Relaxed structures: Fe6Co5Ni

Films of Fe6Co5Ni with (010) faces were cut to different thicknesses. Each has the bulk's composition, and bare surfaces. Indices refer to the conventional cell of the ordered crystal (Cmmm). On the cubic axes of the simpler crystal in which Co and Ni aren't told apart, (010) is of the type {110}. The in-plane lattice was held at the bulk's, and all atoms relaxed.

Fe6Co5Ni (Cmmm), spin-polarized, relaxed in r2SCAN:
{"group": "Cmmm", "cell": {"a": 4.021, "b": 12.057, "c": 5.667}, "sites": [["Co", "2c", 0, 0.5, 0.5], ["Co", "4i", 0, 0.1652, 0], ["Co", "4j", 0, 0.1664, 0.5], ["Fe", "4k", 0, 0, 0.2528], ["Fe", "8n", 0, 0.3322, 0.2507], ["Ni", "2b", 0, 0.5, 0]]}

Fe6Co5Ni (Cmmm), spin-polarized, relaxed in PBEsol:
{"group": "Cmmm", "cell": {"a": 3.954, "b": 11.865, "c": 5.622}, "sites": [["Co", "2c", 0, 0.5, 0.5], ["Co", "4i", 0, 0.1651, 0], ["Co", "4j", 0, 0.1664, 0.5], ["Fe", "4k", 0, 0, 0.2528], ["Fe", "8n", 0, 0.3324, 0.251], ["Ni", "2b", 0, 0.5, 0]]}

The (010) surface of Fe6Co5Ni (Cmmm), 5.9 Å film, spin-polarized, relaxed in r2SCAN:
12
Lattice="5.6692 0 0 0 4.0191 0 0 0 16.9778" pbc="T T F"
Fe 1.44 0 6.454
Fe 4.23 0 6.454
Co 0 2.01 6.586
Co 2.835 2.01 6.57
Ni 0 0 8.489
Co 2.835 0 8.489
Fe 1.432 2.01 8.489
Fe 4.237 2.01 8.489
Co 0 2.01 10.391
Co 2.835 2.01 10.408
Fe 1.44 0 10.524
Fe 4.23 0 10.524

The (010) surface of Fe6Co5Ni (Cmmm), 5.9 Å film, spin-polarized, relaxed in PBEsol:
12
Lattice="5.6242 0 0 0 3.953 0 0 0 16.9778" pbc="T T F"
Fe 1.419 0 6.474
Fe 4.205 0 6.474
Co 0 1.976 6.623
Co 2.812 1.976 6.606
Ni 0 0 8.489
Co 2.812 0 8.489
Fe 1.409 1.976 8.489
Fe 4.215 1.976 8.489
Co 0 1.976 10.355
Co 2.812 1.976 10.371
Fe 1.419 0 10.503
Fe 4.205 0 10.503

The (010) surface of Fe6Co5Ni (Cmmm), 11.9 Å film, spin-polarized, relaxed in r2SCAN:
24
Lattice="5.6692 0 0 0 4.0191 0 0 0 22.9106" pbc="T T F"
Fe 1.431 0 6.393
Fe 4.238 0 6.393
Co 2.835 2.01 6.55
Co 0 2.01 6.582
Fe 1.434 2.01 8.432
Fe 4.235 2.01 8.432
Ni 0 0 8.451
Co 2.835 0 8.452
Co 0 2.01 10.445
Fe 1.423 0 10.464
Fe 4.247 0 10.464
Co 2.835 2.01 10.456
Fe 1.423 2.01 12.446
Fe 4.247 2.01 12.446
Co 0 0 12.466
Co 2.835 0 12.454
Fe 1.434 0 14.479
Fe 4.235 0 14.479
Ni 0 2.01 14.459
Co 2.835 2.01 14.459
Co 0 0 16.329
Co 2.835 0 16.361
Fe 1.431 2.01 16.517
Fe 4.238 2.01 16.517

The (010) surface of Fe6Co5Ni (Cmmm), 11.9 Å film, spin-polarized, relaxed in PBEsol:
24
Lattice="5.6242 0 0 0 3.953 0 0 0 22.9106" pbc="T T F"
Fe 1.423 0 6.455
Fe 4.201 0 6.455
Co 0 1.976 6.643
Co 2.812 1.976 6.617
Ni 0 0 8.46
Co 2.812 0 8.475
Fe 1.416 1.976 8.482
Fe 4.208 1.976 8.482
Fe 1.409 0 10.47
Fe 4.215 0 10.47
Co 0 1.976 10.461
Co 2.812 1.976 10.468
Co 0 0 12.449
Co 2.812 0 12.443
Fe 1.409 1.976 12.441
Fe 4.215 1.976 12.441
Fe 1.416 0 14.428
Fe 4.208 0 14.428
Co 2.812 1.976 14.435
Ni 0 1.976 14.451
Co 0 0 16.268
Co 2.812 0 16.294
Fe 1.423 1.976 16.456
Fe 4.201 1.976 16.456

The (010) surface of Fe6Co5Ni (Cmmm), 17.8 Å film, spin-polarized, relaxed in r2SCAN:
36
Lattice="5.6692 0 0 0 4.0191 0 0 0 28.8434" pbc="T T F"
Fe 1.431 0 6.342
Fe 4.239 0 6.342
Co 0 2.01 6.526
Co 2.835 2.01 6.497
Ni 0 0 8.4
Co 2.835 0 8.401
Fe 1.434 2.01 8.38
Fe 4.235 2.01 8.38
Fe 1.422 0 10.415
Fe 4.247 0 10.415
Co 0 2.01 10.398
Co 2.835 2.01 10.41
Co 0 0 12.433
Co 2.835 0 12.417
Fe 1.422 2.01 12.397
Fe 4.247 2.01 12.397
Fe 1.433 0 14.422
Fe 4.236 0 14.422
Ni 0 2.01 14.422
Co 2.835 2.01 14.422
Co 0 0 16.41
Co 2.835 0 16.426
Fe 1.422 2.01 16.447
Fe 4.247 2.01 16.447
Fe 1.422 0 18.429
Fe 4.247 0 18.429
Co 0 2.01 18.446
Co 2.835 2.01 18.434
Ni 0 0 20.444
Co 2.835 0 20.442
Fe 1.434 2.01 20.464
Fe 4.235 2.01 20.464
Co 0 2.01 22.317
Co 2.835 2.01 22.347
Fe 1.431 0 22.501
Fe 4.239 0 22.501

The (010) surface of Fe6Co5Ni (Cmmm), 17.8 Å film, spin-polarized, relaxed in PBEsol:
36
Lattice="5.6242 0 0 0 3.953 0 0 0 28.8434" pbc="T T F"
Fe 1.423 0 6.459
Fe 4.201 0 6.459
Co 0 1.976 6.644
Co 2.812 1.976 6.62
Ni 0 0 8.461
Co 2.812 0 8.481
Fe 1.416 1.976 8.484
Fe 4.208 1.976 8.484
Fe 1.407 0 10.471
Fe 4.217 0 10.471
Co 0 1.976 10.465
Co 2.812 1.976 10.469
Co 2.812 0 12.447
Fe 1.413 1.976 12.433
Fe 4.211 1.976 12.433
Co 0 0 12.465
Fe 1.421 0 14.422
Fe 4.203 0 14.422
Ni 0 1.976 14.422
Co 2.812 1.976 14.422
Co 0 0 16.378
Co 2.812 0 16.396
Fe 1.413 1.976 16.41
Fe 4.211 1.976 16.41
Fe 1.407 0 18.372
Fe 4.217 0 18.372
Co 0 1.976 18.378
Co 2.812 1.976 18.374
Ni 0 0 20.382
Co 2.812 0 20.363
Fe 1.416 1.976 20.359
Fe 4.208 1.976 20.359
Co 0 1.976 22.199
Co 2.812 1.976 22.224
Fe 1.423 0 22.385
Fe 4.201 0 22.385
